Relaxed structures: Bi2Te2Se

In Bi2Te2Se, one Se atom in 7 was replaced by Si or I. All runs used one cell of 35 atoms, in which the atoms and the lattice relaxed.

Bi2Te2Se (R-3m), relaxed in LDA (CP2K):
{"group": "R-3m", "cell": {"a": 4.275, "c": 29.813}, "sites": [["Bi", "6c", 0, 0, 0.394], ["Se", "3a", 0, 0, 0], ["Te", "6c", 0, 0, 0.2139]]}

Si substituting for Se in Bi2Te2Se (R-3m), 1 in 7, relaxed in r2SCAN+D3(BJ) (our DFT code):
{"group": "R-3", "cell": {"a": 11.333, "c": 30.736}, "sites": [["Bi", "6c", 0, 0, 0.3954], ["Bi", "18f", 0.0468, 0.8176, 0.0574], ["Bi", "18f", 0.0495, 0.8104, 0.2727], ["Se", "18f", 0.0476, 0.8097, 0.6665], ["Si", "3a", 0, 0, 0], ["Te", "6c", 0, 0, 0.2156], ["Te", "18f", 0.048, 0.8092, 0.4511], ["Te", "18f", 0.0484, 0.8108, 0.8832]]}

Si substituting for Se in Bi2Te2Se (R-3m), 1 in 7, relaxed in rVV10 (our DFT code):
{"group": "R-3", "cell": {"a": 11.605, "c": 30.327}, "sites": [["Bi", "6c", 0, 0, 0.3967], ["Bi", "18f", 0.0465, 0.8168, 0.0594], ["Bi", "18f", 0.0491, 0.8099, 0.2714], ["Se", "18f", 0.0471, 0.8097, 0.6664], ["Si", "3a", 0, 0, 0], ["Te", "6c", 0, 0, 0.2128], ["Te", "18f", 0.0477, 0.8101, 0.88], ["Te", "18f", 0.0482, 0.8094, 0.4548]]}

Si substituting for Se in Bi2Te2Se (R-3m), 1 in 7, relaxed in LDA (CP2K):
{"group": "R-3", "cell": {"a": 11.285, "c": 29.403}, "sites": [["Bi", "6c", 0, 0, 0.3968], ["Bi", "18f", 0.0467, 0.2301, 0.0587], ["Bi", "18f", 0.0491, 0.2395, 0.2716], ["Se", "18f", 0.0472, 0.2373, 0.6664], ["Si", "3a", 0, 0, 0], ["Te", "6c", 0, 0, 0.2122], ["Te", "18f", 0.0475, 0.2371, 0.8796], ["Te", "18f", 0.0485, 0.2393, 0.4558]]}

I substituting for Se in Bi2Te2Se (R-3m), 1 in 7, relaxed in r2SCAN+D3(BJ) (our DFT code):
{"group": "R-3", "cell": {"a": 11.51, "c": 30.867}, "sites": [["Bi", "6c", 0, 0, 0.3908], ["Bi", "18f", 0.044, 0.2356, 0.2748], ["Bi", "18f", 0.0507, 0.2518, 0.0651], ["I", "3a", 0, 0, 0], ["Se", "18f", 0.0485, 0.2383, 0.6666], ["Te", "6c", 0, 0, 0.2186], ["Te", "18f", 0.0481, 0.2406, 0.8833], ["Te", "18f", 0.0567, 0.2369, 0.4503]]}

I substituting for Se in Bi2Te2Se (R-3m), 1 in 7, relaxed in rVV10 (our DFT code):
{"group": "R-3", "cell": {"a": 11.735, "c": 30.635}, "sites": [["Bi", "6c", 0, 0, 0.3922], ["Bi", "18f", 0.0435, 0.2354, 0.2732], ["Bi", "18f", 0.0506, 0.2516, 0.0664], ["I", "3a", 0, 0, 0], ["Se", "18f", 0.0484, 0.2387, 0.6667], ["Te", "6c", 0, 0, 0.2154], ["Te", "18f", 0.0481, 0.2402, 0.8802], ["Te", "18f", 0.0566, 0.237, 0.4532]]}

I substituting for Se in Bi2Te2Se (R-3m), 1 in 7, relaxed in LDA (CP2K):
{"group": "R-3", "cell": {"a": 11.415, "c": 29.695}, "sites": [["Bi", "6c", 0, 0, 0.392], ["Bi", "18f", 0.0436, 0.8083, 0.2735], ["Bi", "18f", 0.0506, 0.7989, 0.0661], ["I", "3a", 0, 0, 0], ["Se", "18f", 0.0482, 0.8093, 0.6667], ["Te", "6c", 0, 0, 0.2146], ["Te", "18f", 0.0482, 0.8076, 0.8793], ["Te", "18f", 0.057, 0.82, 0.454]]}
